Relaxed structures: Zr3C2

One point defect at a time was put into Zr3C2: C vacancy; Zr vacancy; C interstitial. The perfect cell has 30 atoms. Its lattice was held, and the atoms relaxed.

A neutral C vacancy in Zr3C2 (R-3c), 30-atom cell, relaxed in r2SCAN:
29
Lattice="-5.748 0 0 2.874 -4.9779 0 0 0 16.2359" pbc="T T T"
C -2.874 -1.659 0.081
Zr -0.939 -4.929 1.355
Zr 1.864 -3.327 1.355
Zr -0.925 -1.7 1.355
C 0 0 2.625
C 0 -3.319 2.785
Zr -1.944 -3.367 4.062
Zr 0.93 -1.611 4.062
Zr -1.86 0 4.062
C -2.874 -1.659 5.325
C 0 0 5.504
Zr -3.803 -3.27 6.765
Zr -1.014 -1.659 6.765
Zr -3.804 -0.049 6.765
C 0 -3.319 8.037
C -2.874 -1.659 8.209
Zr 0.933 -4.932 9.459
Zr -1.864 -3.32 9.459
Zr 0.93 -1.704 9.459
C 0 0 10.843
C 0 -3.319 10.909
Zr -3.823 -3.318 12.123
Zr -0.963 -1.652 12.123
Zr -3.836 -0.008 12.123
C -2.874 -1.659 13.42
Zr -1.919 -3.226 14.922
Zr -4.709 -1.703 14.922
Zr -1.994 -0.048 14.922
C 0 -3.319 16.132

A neutral C vacancy in Zr3C2 (R-3c), 30-atom cell, relaxed in PBEsol:
29
Lattice="-5.7017 0 0 2.8509 -4.9378 0 0 0 16.0498" pbc="T T T"
C -2.851 -1.646 0.073
Zr -0.934 -4.894 1.339
Zr 1.854 -3.3 1.339
Zr -0.92 -1.682 1.339
C 0 0 2.599
C 0 -3.292 2.746
Zr -1.925 -3.335 4.015
Zr 0.925 -1.603 4.015
Zr -1.851 0 4.015
C -2.851 -1.646 5.271
C 0 0 5.433
Zr -3.775 -3.249 6.689
Zr -1 -1.645 6.689
Zr -3.777 -0.044 6.689
C 0 -3.292 7.953
C -2.851 -1.646 8.11
Zr 0.928 -4.896 9.354
Zr -1.854 -3.294 9.354
Zr 0.925 -1.686 9.354
C 0 0 10.712
C 0 -3.292 10.776
Zr -3.792 -3.292 11.986
Zr -0.955 -1.638 11.986
Zr -3.805 -0.008 11.986
C -2.851 -1.646 13.276
Zr -1.905 -3.212 14.748
Zr -4.68 -1.683 14.748
Zr -1.968 -0.044 14.748
C 0 -3.292 15.951

A neutral Zr vacancy in Zr3C2 (R-3c), 30-atom cell, relaxed in r2SCAN:
{"group": "C2", "cell": {"a": 9.956, "b": 5.748, "c": 16.236, "beta": 90.0}, "sites": [["C", "4c", 0.0006, 0.6898, 0.0955], ["C", "4c", 0.0013, 0.6667, 0.4113], ["C", "4c", 0.1657, 0.1693, 0.5786], ["C", "4c", 0.1673, 0.166, 0.759], ["C", "4c", 0.1723, 0.1669, 0.2565], ["C", "4c", 0.1837, 0.1388, 0.0771], ["Zr", "2b", 0, 0.9911, 0.5], ["Zr", "4c", 0.0029, 0.3296, 0.6673], ["Zr", "4c", 0.0132, 0.0163, 0.1646], ["Zr", "4c", 0.1582, 0.8052, 0.9999], ["Zr", "4c", 0.1624, 0.508, 0.5005], ["Zr", "4c", 0.1636, 0.8466, 0.6673], ["Zr", "4c", 0.164, 0.5139, 0.8289], ["Zr", "4c", 0.1686, 0.4873, 0.1655], ["Zr", "4c", 0.1722, 0.8293, 0.3329]]}

A neutral Zr vacancy in Zr3C2 (R-3c), 30-atom cell, relaxed in PBEsol:
{"group": "C2", "cell": {"a": 9.876, "b": 5.702, "c": 16.05, "beta": 90.0}, "sites": [["C", "4c", 0.0006, 0.354, 0.5947], ["C", "4c", 0.001, 0.3338, 0.9116], ["C", "4c", 0.1661, 0.8356, 0.0788], ["C", "4c", 0.1675, 0.8326, 0.258], ["C", "4c", 0.1709, 0.8338, 0.7562], ["C", "4c", 0.1818, 0.8085, 0.5769], ["Zr", "2a", 0, 0.6588, 0], ["Zr", "4c", 0.0032, 0.9965, 0.1671], ["Zr", "4c", 0.0114, 0.683, 0.665], ["Zr", "4c", 0.1581, 0.474, 0.5001], ["Zr", "4c", 0.1628, 0.174, 0.0005], ["Zr", "4c", 0.1644, 0.512, 0.1674], ["Zr", "4c", 0.1646, 0.1795, 0.3291], ["Zr", "4c", 0.168, 0.1535, 0.6647], ["Zr", "4c", 0.1716, 0.4955, 0.8328]]}

A neutral C interstitial in Zr3C2 (R-3c), 30-atom cell, relaxed in r2SCAN:
{"group": "P-3", "cell": {"a": 5.748, "c": 16.236}, "sites": [["C", "1b", 0, 0, 0.5], ["C", "2c", 0, 0, 0.1583], ["C", "2c", 0, 0, 0.3301], ["C", "2d", "1/3", "2/3", 0.1713], ["C", "2d", "1/3", "2/3", 0.4956], ["C", "2d", "1/3", "2/3", 0.6746], ["C", "2d", "1/3", "2/3", 0.9942], ["Zr", "6g", 0.0012, 0.6755, 0.7495], ["Zr", "6g", 0.0082, 0.3354, 0.5806], ["Zr", "6g", 0.0098, 0.6671, 0.0832]]}

A neutral C interstitial in Zr3C2 (R-3c), 30-atom cell, relaxed in PBEsol:
{"group": "P-3", "cell": {"a": 5.702, "c": 16.05}, "sites": [["C", "1b", 0, 0, 0.5], ["C", "2c", 0, 0, 0.1594], ["C", "2c", 0, 0, 0.3308], ["C", "2d", "1/3", "2/3", 0.1709], ["C", "2d", "1/3", "2/3", 0.4958], ["C", "2d", "1/3", "2/3", 0.6736], ["C", "2d", "1/3", "2/3", 0.9948], ["Zr", "6g", 0.0009, 0.6743, 0.7496], ["Zr", "6g", 0.0076, 0.3356, 0.5809], ["Zr", "6g", 0.0088, 0.6669, 0.0833]]}
